Crystal record: Ba3SrPt4Ni4 (Pmm2)

This crystal was derived from SrIrNi (Imma) by replacing Ir by Pt, then replacing 75% of the Sr by Ba in an ordered pattern.

The geometry is from r2SCAN (our DFT code, 500 eV cutoff) under symmetry constraints. Values from PBEsol (our DFT code) and the machine-learned potential MACE-MPA-0 follow a separate relaxation.

Computing times, on virtual CPUs of a shared AMD EPYC server
Method | k-points | One run
r2SCAN (our DFT code) | 6×6×4 | 3.2 min on 1 CPU
PBEsol (our DFT code) | 6×6×4 | 2.1 min on 1 CPU
MACE-MPA-0 | n/a | under 1 s on 1 CPU
One run is the wall time to compute the 12-atom cell from scratch, at fixed geometry with those k-points, plus any analysis of its bands, orbitals and charges, which differs between methods.

The properties listed below are for a state with no moment on Ni. The density of states is a broadened average over interpolated bands, and can be 20% or more from the value at the Fermi level itself.

The crystal is orthorhombic (Pmm2). Its primitive cell in fractional coordinates:
a, b, c = 5.45, 5.593, 7.593 Å; α, β, γ = 90°, 90°, 90°
Ni 0.4939 0 0.9954
Ni 0.0062 0.5 0.5047
Ni 0.0061 0 0.9954
Ni 0.4938 0.5 0.5047
Sr 0.25 0.5 0.8728
Ba 0.75 0 0.3731
Ba 0.25 0 0.6283
Ba 0.75 0.5 0.1281
Pt 0.75 0.2534 0.7542
Pt 0.25 0.7481 0.2445
Pt 0.25 0.2519 0.2445
Pt 0.75 0.7466 0.7542

Formation energy (eV/atom): r2SCAN gives −0.414, PBEsol gives −0.405, MACE-MPA-0 gives −0.376
Volume per atom (Å³): r2SCAN gives 19.29, PBEsol gives 18.60, MACE-MPA-0 gives 20.10
Bulk modulus (GPa): PBEsol gives 105, MACE-MPA-0 gives 80
Density of states within 0.4 eV of E_F (states/eV per atom): r2SCAN gives 0.57, PBEsol gives 0.60
Shear modulus (GPa): PBEsol gives 39, MACE-MPA-0 gives 30

It has no band gap in r2SCAN. VdW-DF2 in the program VASP disagrees on the volume per atom, giving 22.06 Å³.

At 0 K, r2SCAN finds no imaginary vibration at the zone centre. Its r2SCAN energy of mixing from SrPtNi and BaPtNi in the Imma structure is +7 meV/atom.